Relaxed structures: Al5PAs3Sb

Films of Al5PAs3Sb with (11-20) faces were cut to different thicknesses. Each has the bulk's composition, and bare surfaces. Indices refer to the conventional cell of the ordered crystal (R3m). The in-plane lattice was held at the bulk's, and all atoms relaxed.

The (11-20) surface of Al5PAs3Sb (R3m), 4.0 Å film, relaxed in LDA (VASP):
20
Lattice="16.6481 -0.0001 0 -0.9748 6.909 0 0 0 15.0142" pbc="T T F"
Sb 11.584 5.365 5.982
As 15.536 1.34 6.295
As 8.608 2.44 6.3
As 1.813 4.051 6.317
P 4.726 6.68 6.495
Al 9.398 4.538 7.225
Al 13.452 0.583 7.274
Al 6.496 1.799 7.283
Al -0.295 3.389 7.301
Al 2.643 6.089 7.311
Al 3.13 2.634 7.703
Al 12.964 4.037 7.74
Al 6.009 5.253 7.732
Al -0.782 6.843 7.713
Al 9.885 1.083 7.789
P 5.214 3.225 8.519
As 2.3 0.597 8.697
As 15.049 4.795 8.719
As 8.121 5.894 8.714
Sb 12.072 1.911 9.033

The (11-20) surface of Al5PAs3Sb (R3m), 6.0 Å film, relaxed in LDA (VASP):
30
Lattice="16.6481 -0.0001 0 -0.9748 6.909 0 0 0 17.0285" pbc="T T F"
Sb 11.779 5.088 6.032
As 15.82 1.068 6.299
As 8.647 2.358 6.293
As 2.047 3.817 6.315
P 4.872 6.568 6.449
Al 13.501 0.575 6.773
Al -0.242 3.331 6.925
Al 9.309 4.618 6.875
Al 2.668 6.068 6.941
Al 6.386 1.865 6.975
Al 16.563 0.234 8.514
As 2.367 0.53 8.514
Al 9.395 1.539 8.514
Sb 12.045 1.899 8.514
Al 2.844 2.965 8.514
P 5.217 3.243 8.514
Al 12.651 4.468 8.514
As 15.125 4.702 8.514
Al 5.633 5.638 8.514
As 8.091 5.978 8.514
Al 6.386 1.865 10.053
Al -0.242 3.331 10.103
Al 2.668 6.068 10.087
Al 9.309 4.618 10.153
Al 13.501 0.575 10.255
P 4.872 6.568 10.579
As 15.82 1.068 10.729
As 8.647 2.358 10.736
As 2.047 3.817 10.714
Sb 11.779 5.088 10.996

The (11-20) surface of Al5PAs3Sb (R3m), 8.1 Å film, relaxed in LDA (VASP):
40
Lattice="16.6481 -0.0001 0 -0.9748 6.909 0 0 0 19.0427" pbc="T T F"
Sb 11.735 5.113 5.865
As 15.843 1.062 6.283
As 8.657 2.344 6.303
As 2.071 3.822 6.307
P 4.847 6.583 6.507
Al 13.553 0.488 6.834
Al -0.17 3.278 7.039
Al 9.376 4.561 6.978
Al 6.45 1.829 7.139
Al 2.68 6.028 7.093
Al 12.732 4.358 8.218
Al 16.595 0.158 8.426
Al 9.52 1.437 8.402
Al 2.91 2.901 8.414
As 15.159 4.645 8.542
Al 5.682 5.581 8.456
As 2.381 0.498 8.606
Sb 12.14 1.828 8.567
P 5.262 3.206 8.605
As 8.123 5.913 8.563
As 1.894 3.952 10.437
P 4.775 6.661 10.438
As 15.646 1.191 10.501
As 8.611 2.459 10.48
Sb 11.653 5.283 10.476
Al 6.169 2.127 10.587
Al 16.107 3.613 10.617
Al 9.033 4.891 10.641
Al 2.423 6.356 10.628
Al 13.219 0.904 10.824
Al 3.167 2.574 11.95
Al 5.962 5.284 11.904
Al -0.657 6.733 12.003
Al 9.863 1.106 12.065
Al 13.065 3.943 12.209
P 5.335 3.129 12.536
As 2.558 0.368 12.735
As 8.17 5.799 12.74
As 15.356 4.516 12.76
Sb 12.223 1.658 13.178
